Relaxed structures: SnSiO4

Films of SnSiO4 with (110) faces were cut to different thicknesses. Each has the bulk's composition, and bare surfaces. Indices refer to the conventional cell of the ordered crystal (C2221). On the tetragonal axes of the simpler crystal in which Si and Sn aren't told apart, (110) is of the type {100}. The in-plane lattice was held at the bulk's, and all atoms relaxed.

The (110) surface of SnSiO4 (C2221), 5.1 Å film, relaxed in PBEsol (VASP):
12
Lattice="5.1077 0 0 0 7.4741 0 0 0 16.2397" pbc="T T F"
O 4.048 4.151 6.708
O 3.717 7.014 6.655
Si 3.328 5.524 7.272
O 1.72 5.373 7.352
O 0.86 1.937 7.529
Sn 0.425 4.029 8.027
Sn 4.701 0.292 8.213
O 4.266 5.674 8.71
O 3.406 1.636 8.888
Si 1.798 1.787 8.967
O 1.079 0.414 9.532
O 1.41 3.277 9.585

The (110) surface of SnSiO4 (C2221), 10.2 Å film, relaxed in PBEsol (VASP):
24
Lattice="5.1077 0 0 0 7.4741 0 0 0 21.3462" pbc="T T F"
O 4.106 4.393 6.751
O 3.687 7.148 7.527
Si 3.33 5.55 7.622
O 1.324 2.279 7.7
O 1.736 5.394 7.709
Sn 0.435 3.997 8.078
O 4.199 5.275 9.109
Si 1.823 1.816 9.202
Sn 4.36 7.421 9.399
O 3.419 1.724 9.508
O 1.143 0.392 9.605
O 1.166 3.191 9.986
O 3.979 6.928 11.36
O 4.002 4.129 11.742
O 1.726 5.461 11.838
Sn 0.786 3.684 11.947
Si 3.322 5.553 12.144
O 0.946 1.538 12.237
Sn 4.71 0.26 13.269
O 3.409 1.657 13.637
O 3.821 6.016 13.647
Si 1.815 1.813 13.724
O 1.458 3.411 13.819
O 1.039 0.656 14.595

The (110) surface of SnSiO4 (C2221), 15.3 Å film, relaxed in PBEsol (VASP):
36
Lattice="5.1077 0 0 0 7.4741 0 0 0 26.4527" pbc="T T F"
O 4.169 4.428 6.599
O 3.731 7.13 7.532
O 1.365 2.22 7.577
O 1.811 5.346 7.632
Si 3.403 5.525 7.56
Sn 0.487 3.953 7.904
O 4.286 5.179 9.012
Si 1.879 1.776 9.081
O 3.469 1.725 9.391
Sn 4.385 7.393 9.413
O 1.173 0.405 9.589
O 1.21 3.165 9.842
O 3.993 6.954 11.294
Sn 0.906 3.791 11.71
O 4.129 4.221 11.828
O 1.843 5.473 11.914
Si 3.453 5.687 12.147
O 1.422 2.238 12.716
O 3.742 5.975 13.736
Si 1.711 1.95 14.306
O 3.321 1.736 14.538
O 1.035 0.484 14.625
Sn 4.258 0.054 14.742
O 1.171 3.217 15.159
O 3.954 6.902 16.61
O 3.991 4.142 16.864
Sn 0.779 3.656 17.04
O 1.695 5.462 17.062
O 0.878 1.442 17.441
Si 3.285 5.513 17.371
Sn 4.677 0.216 18.549
O 3.353 1.609 18.821
Si 1.761 1.788 18.892
O 1.433 3.393 18.92
O 3.799 5.957 18.875
O 0.995 0.691 19.854
